Relaxed structures: Pd2Ag7

In Pd2Ag7, a fraction x of the Pd atoms was replaced by Pt. Every composition used one cell of 9 atoms with 2 of these sites, and the atoms and the lattice relaxed.

Pd2Ag7 (P-62m), relaxed in PBEsol (GPAW):
{"group": "P-62m", "cell": {"a": 7.779, "c": 2.798}, "sites": [["Ag", "1b", 0, 0, 0.5], ["Ag", "3f", 0, 0.6913, 0], ["Ag", "3g", 0, 0.3619, 0.5], ["Pd", "2c", "1/3", "2/3", 0]]}

PdPtAg7 (P-6), relaxed in PBEsol (GPAW):
{"group": "P-6", "cell": {"a": 7.791, "c": 2.795}, "sites": [["Ag", "1b", 0, 0, 0.5], ["Ag", "3j", 0.002, 0.6928, 0], ["Ag", "3k", 0.3618, 0.0004, 0.5], ["Pd", "1c", "1/3", "2/3", 0], ["Pt", "1e", "2/3", "1/3", 0]]}

Pt2Ag7 (P-62m), relaxed in PBEsol (GPAW):
{"group": "P-62m", "cell": {"a": 7.804, "c": 2.793}, "sites": [["Ag", "1b", 0, 0, 0.5], ["Ag", "3f", 0, 0.6924, 0], ["Ag", "3g", 0, 0.3617, 0.5], ["Pt", "2c", "1/3", "2/3", 0]]}
